Relaxed structures: In8Sn

Films of In8Sn with (110) faces were cut to different thicknesses. Each has the bulk's composition, and bare surfaces. Indices refer to the conventional cell of the ordered crystal (I4/mmm). On the cubic axes of the simpler crystal in which In and Sn aren't told apart, (110) is of the type {100}. The in-plane lattice was held at the bulk's, and all atoms relaxed.

In8Sn (I4/mmm), relaxed in PBEsol (GPAW):
{"group": "I4/mmm", "cell": {"a": 9.577, "c": 4.986}, "sites": [["In", "8h", 0.1672, 0.1672, 0.5], ["In", "8i", 0, 0.3344, 0], ["Sn", "2a", 0, 0, 0]]}

The (110) surface of In8Sn (I4/mmm), 6.8 Å film, relaxed in r2SCAN (VASP):
9
Lattice="5.079 0 0 -2.5395 6.8538 0 0 0 17.5482" pbc="T T F"
In 0 0 6.481
In 2.54 2.194 6.534
In 0 4.66 6.534
Sn 2.54 0 8.774
In 0 2.299 8.774
In 2.54 4.555 8.774
In 2.54 2.194 11.015
In 0 4.66 11.015
In 0 0 11.067

The (110) surface of In8Sn (I4/mmm), 6.8 Å film, relaxed in PBEsol (GPAW):
9
Lattice="4.9868 0 0 -2.4934 6.7718 0 0 0 17.5482" pbc="T T F"
In 0 0 6.497
In 2.493 2.198 6.55
In 0 4.574 6.55
Sn 2.493 0 8.774
In 0 2.258 8.774
In 2.493 4.514 8.774
In 2.493 2.198 10.998
In 0 4.574 10.998
In 0 0 11.051

The (110) surface of In8Sn (I4/mmm), 13.6 Å film, relaxed in r2SCAN (VASP):
18
Lattice="5.079 0 0 -2.5395 6.8538 0 0 0 24.3518" pbc="T T F"
In 0 0 6.506
In 2.54 2.24 6.489
In 0 4.614 6.489
Sn 2.54 0 8.834
In 0 2.298 8.766
In 2.54 4.556 8.766
In 0 0 10.998
In 2.54 2.286 11.026
In 0 4.568 11.026
In 0 2.286 13.326
In 2.54 4.568 13.326
In 2.54 0 13.354
Sn 0 0 15.518
In 2.54 2.298 15.586
In 0 4.556 15.586
In 2.54 0 17.846
In 0 2.24 17.862
In 2.54 4.614 17.862

The (110) surface of In8Sn (I4/mmm), 13.6 Å film, relaxed in PBEsol (GPAW):
18
Lattice="4.9868 0 0 -2.4934 6.7718 0 0 0 24.3518" pbc="T T F"
In 0 0 6.539
In 2.493 2.239 6.524
In 0 4.533 6.524
Sn 2.493 0 8.837
In 0 2.26 8.802
In 2.493 4.512 8.802
In 0 0 11.033
In 2.493 2.263 11.042
In 0 4.509 11.042
In 2.493 0 13.319
In 0 2.263 13.31
In 2.493 4.509 13.31
Sn 0 0 15.515
In 2.493 2.26 15.55
In 0 4.512 15.55
In 2.493 0 17.813
In 0 2.239 17.827
In 2.493 4.533 17.827

The (110) surface of In8Sn (I4/mmm), 20.4 Å film, relaxed in r2SCAN (VASP):
27
Lattice="5.079 0 0 -2.5395 6.8538 0 0 0 31.1555" pbc="T T F"
In 0 0 6.476
In 2.54 2.18 6.498
In 0 4.674 6.498
In 0 2.303 8.753
In 2.54 4.551 8.753
Sn 2.54 0 8.868
In 2.54 2.306 11.043
In 0 4.547 11.043
In 0 0 11.063
In 2.54 0 13.327
In 0 2.278 13.347
In 2.54 4.576 13.347
Sn 0 0 15.578
In 2.54 2.274 15.578
In 0 4.58 15.578
In 2.54 0 17.829
In 0 2.278 17.809
In 2.54 4.576 17.809
In 0 0 20.093
In 2.54 2.306 20.113
In 0 4.547 20.113
Sn 2.54 0 22.288
In 0 2.303 22.403
In 2.54 4.551 22.403
In 0 0 24.679
In 2.54 2.18 24.657
In 0 4.674 24.657

The (110) surface of In8Sn (I4/mmm), 20.4 Å film, relaxed in PBEsol (GPAW):
27
Lattice="4.9868 0 0 -2.4934 6.7718 0 0 0 31.1555" pbc="T T F"
In 0 0 6.45
In 2.493 2.207 6.479
In 0 4.565 6.479
Sn 2.493 0 8.815
In 0 2.261 8.76
In 2.493 4.511 8.76
In 2.493 2.267 11.033
In 0 4.504 11.033
In 0 0 11.061
In 2.493 0 13.308
In 0 2.262 13.329
In 2.493 4.51 13.329
Sn 0 0 15.578
In 2.493 2.244 15.578
In 0 4.528 15.578
In 2.493 0 17.847
In 0 2.262 17.826
In 2.493 4.51 17.826
In 0 0 20.095
In 2.493 2.267 20.122
In 0 4.504 20.122
Sn 2.493 0 22.341
In 0 2.261 22.395
In 2.493 4.511 22.395
In 0 0 24.705
In 2.493 2.207 24.676
In 0 4.565 24.676
